PrCo2Zn2 (Cmcm)

The starting structure is that of LaZn4 (Cmcm), with La replaced by Pr, and the Zn on one of its sites replaced by Co.

Method
VASP relaxed the atoms and the lattice in PBE, with PBE PAW potentials (Co, Zn, Pr_3), a 520 eV cutoff, Gaussian smearing of 0.1 eV and 5×5×3 k-points along the computed cell's own vectors. The spins are collinear and spin–orbit coupling is left out, so no moment has an orbital part. An atom's moment is the part within a sphere round it, so the atoms' moments needn't add up to the cell's. In a test, such moments on V to Ni lay typically 0.2 to 0.4 μB from measured ordered moments. In a test, a search of spin orders like the one below ended with antiparallel spins for three in four known antiferromagnets, and with parallel ones for seven in eight ferromagnets.

Computing times, on virtual CPUs of a shared Intel Xeon server
Method | k-points | Work | Runs | Total CPU time
PBE (VASP) | 5×5×3 | 1 cell of 20 atoms, relaxed | 9 | 3.7 h
A total includes any relaxation, mostly from another method's geometry, and further runs for band edges, spin states, other properties or references, whose cells and meshes can differ.

A machine-learned potential finds that the relaxed structure, once disturbed, distorts and gains about 15 meV per atom or more. The 4f electrons of Pr are frozen in the core, as in Pr³⁺, so no computed moment includes theirs. By Hund's rules the free ion has 3.2 μB, from spin and orbit together, and a crystal's field can lower that. The PBE formation energy is against the pure elements, each relaxed by the same method, and has no fitted corrections. In a test on known compounds, such values lay typically 0.05 eV per atom from measured enthalpies, and over 0.18 in one case of ten. It doesn't show whether the crystal is stable against other compounds.

Structure
The crystal is orthorhombic (Cmcm). Its 20-atom cell in POSCAR format:
PrCo2Zn2
1.0
0 0 -5.6804
-5.9942 0 0
0 10.1073 0
Co Zn Pr
8 8 4
Direct
0.5 0.81 0
0.5 0.19 0
0 0.81 0
0 0.19 0
0.5 0.31 0.5
0.5 0.69 0.5
0 0.31 0.5
0 0.69 0.5
0.25 0.5 0.6598
0.25 0.5 0.9128
0.75 0.5 0.0872
0.75 0.5 0.3402
0.25 0 0.1598
0.25 0 0.4128
0.75 0 0.5872
0.75 0 0.8402
0.25 0.5 0.2347
0.75 0.5 0.7653
0.25 0 0.7347
0.75 0 0.2653

Spin moments in μB, without the 4f electrons of Pr, in the same order of atoms:
PBE: 1.06 1.06 1.06 1.06 −1.06 −1.06 −1.06 −1.06 0.04 −0.04 −0.04 0.04 −0.04 0.04 0.04 −0.04 −0.02 −0.02 0.02 0.02

Results
Property | Method and value
Net spin moment of the 20-atom cell, without the 4f electrons of Pr | PBE gives 0.00 μB
Formation energy | PBE gives −0.064 eV/atom
Volume | PBE gives 17.21 Å³ per atom

In PBE the state given has antiparallel spins that cancel, and no gap or one of under 0.1 eV. Its spins started with sizes of 2.5 μB on Co. The cell was doubled to hold this order. The crystal was first relaxed from a start with parallel spins, and two other patterns of signs were then tried at that geometry. The lower lay 9 meV per atom of Co below the first state, so it was relaxed in its turn and is the one given. The first had parallel spins, with a net moment of 5.89 μB for this cell. So small a difference leaves the true order open. The relaxation kept the symmetry of the atoms and their starting spins. Any distortions of under 0.02 Å were then averaged out.